In3AlGa2S3Se3 (Cm)

In3AlGa2S3Se3 was built from InGaSSe (P3m1; itself made from InSe by substitution) by replacing 33.3% of the Ga by Al in an ordered pattern.

Our DFT code relaxed the cell in PBE+D3(BJ), with our DFT code's soft PAW datasets, plane waves to 420 eV, Gaussian smearing of 0.02 eV. That geometry also served for the hybrid PBE0@PBE (GPAW). A copy was also relaxed with the machine-learned potential PET-OMat-S+D3(BJ).

Computing times, on virtual CPUs of a shared Intel Xeon (Granite Rapids) server
Method | k-points | One run
PBE+D3(BJ) (our DFT code) | 4×4×1 | 2.3 min on 2 CPUs
r2SCAN+rVV10 (our DFT code) | 4×4×1 | 79 s on 2 CPUs
PBE0@PBE (GPAW) | 2×2×1 | not given
PET-OMat-S+D3(BJ) | n/a | 1 s on 1 CPU
One run is the wall time to compute the 24-atom cell from scratch, at fixed geometry with those k-points, plus any analysis of its bands, orbitals and charges, which differs between methods.

The formation energy's elemental references include the S8 molecule.

Monoclinic, Cm (No. 8), with a = 6.588 Å, b = 11.411 Å, c = 16.091 Å, β = 90.0°
S 4b (0.335, 0.3355, 0.1625), 2a (0.329, 0, 0.1625), 4b (0.001, 0.3339, 0.3460), 2a (0.999, 0, 0.3461)
Al 2a (0.667, 0, 0.3988), 2a (0.000, 0, 0.9150)
Ga 4b (0.167, 0.1666, 0.4095), 4b (0.000, 0.3334, 0.9252)
Se 4b (0.332, 0.3321, 0.8503), 2a (0.336, 0, 0.8503), 4b (0.003, 0.3361, 0.6579), 2a (0.994, 0, 0.6578)
In 2a (0.666, 0, 0.5639), 4b (0.167, 0.1668, 0.5728), 4b (0.000, 1/3, 0.0885), 2a (0, 0, 0.0804)

Band gap (eV): PBE+D3(BJ) gives 0.81, PBE0@PBE gives 2.25
Formation energy (eV/atom): PBE+D3(BJ) gives −0.584, PET-OMat-S+D3(BJ) gives −0.584
Volume per atom (Å³): PBE+D3(BJ) gives 25.20, PET-OMat-S+D3(BJ) gives 25.20
Bulk modulus (GPa): PET-OMat-S+D3(BJ) gives 30

In PBE+D3(BJ) the gap is direct in this ordered cell; the valence edge is mainly S p and Se p.

At 0 K, PET-OMat-S+D3(BJ) finds no imaginary vibration at the zone centre.